Monoclinic Mn4CrB3O10 from first principles

The starting structure is that of Cd4BiB3O10 (Cm), with Bi replaced by Cr, and Cd replaced by Mn.

Method
VASP relaxed the atoms and the lattice in PBE+U, with PBE PAW potentials (B, O, Cr_pv, Mn_pv), a 520 eV cutoff, Gaussian smearing of 0.05 eV, U = 3.7 eV on Cr d, U = 3.9 eV on Mn d and 3×3×7 k-points along the computed cell's own vectors. r2SCAN was run once at that geometry, with no U, from the same starting spins. Its potential for Cr has the 3p shell in the core. The spins are collinear and spin–orbit coupling is left out, so no moment has an orbital part. An atom's moment is the part within a sphere round it, so the atoms' moments needn't add up to the cell's. In a test, such moments on V to Ni lay typically 0.2 to 0.4 μB from measured ordered moments. In a test, a search of spin orders like the one below ended with antiparallel spins for three in four known antiferromagnets, and with parallel ones for seven in eight ferromagnets.

Computing times, on virtual CPUs of a shared Intel Xeon server
Method | k-points | Work | Runs | Total CPU time
PBE+U (VASP) | 3×3×7 | 1 cell of 18 atoms, relaxed | 6 | 78 min
r2SCAN (VASP) | 3×3×7 | 1 cell of 18 atoms, fixed geometry | 1 | 37 min
A total includes any relaxation, mostly from another method's geometry, and further runs for band edges, spin states, other properties or references, whose cells and meshes can differ.

The PBE+U formation energy is against the pure elements, each relaxed by the same method but with no U on Cr or Mn. It includes the fitted corrections of Wang et al. (2021) that the Materials Project uses: −0.687 eV for each O, −1.999 eV for each Cr and −1.668 eV for each Mn. In a test on known compounds, such values lay typically 0.05 eV per atom from measured enthalpies, and over 0.18 in one case of ten. It doesn't show whether the crystal is stable against other compounds.

Structure
The crystal is monoclinic (Cm). Its 18-atom cell in POSCAR format:
Mn4CrB3O10
1.0
3.8534 -7.7438 0.0445
3.8534 7.7438 0.0445
-0.5655 0 3.174
B O Cr Mn
3 10 1 4
Direct
0.4204 0.811 0.4228
0.811 0.4204 0.4228
0.187 0.187 0.7892
0.6149 0.3435 0.4209
0.3435 0.6149 0.4209
0.3181 0.8631 0.2112
0.8631 0.3181 0.2112
0.9611 0.6047 0.6322
0.6047 0.9611 0.6322
0.1755 0.0212 0.7346
0.0212 0.1755 0.7346
0.3695 0.3695 0.8991
0.7124 0.7124 0.054
0.5403 0.5403 0.4726
0.0192 0.7987 0.1673
0.7987 0.0192 0.1673
0.4745 0.1137 0.8501
0.1137 0.4745 0.8501

Spin moments in μB, in the same order of atoms:
PBE+U: 0.00 0.00 −0.01 0.00 0.00 0.02 0.02 −0.02 −0.02 −0.01 −0.01 −0.01 −0.06 2.98 −4.63 −4.63 4.64 4.64
r2SCAN: 0.00 0.00 −0.01 0.02 0.02 0.04 0.04 −0.03 −0.03 −0.02 −0.02 0.01 −0.06 2.93 −4.55 −4.55 4.56 4.56

Results
Property | Method and value
Net spin moment of the 18-atom cell | PBE+U gives 3.00 μB, r2SCAN gives 3.00 μB
Formation energy | PBE+U gives −2.405 eV/atom
Volume | PBE+U gives 10.55 Å³ per atom

In PBE+U the state given has antiparallel spins that don't cancel, and a gap at the computed k-points. Its spins started with sizes of 4 μB on Cr and 5 μB on Mn. The crystal was first relaxed from a start with parallel spins, and two other patterns of signs were then tried at that geometry. The lower lay 5 meV per atom of Cr or Mn below the first state, so it was relaxed in its turn and is the one given. The first had parallel spins, with a net moment of 23.00 μB for this cell. So small a difference leaves the true order open. The relaxation kept the symmetry of the atoms and their starting spins. Any distortions of under 0.02 Å were then averaged out.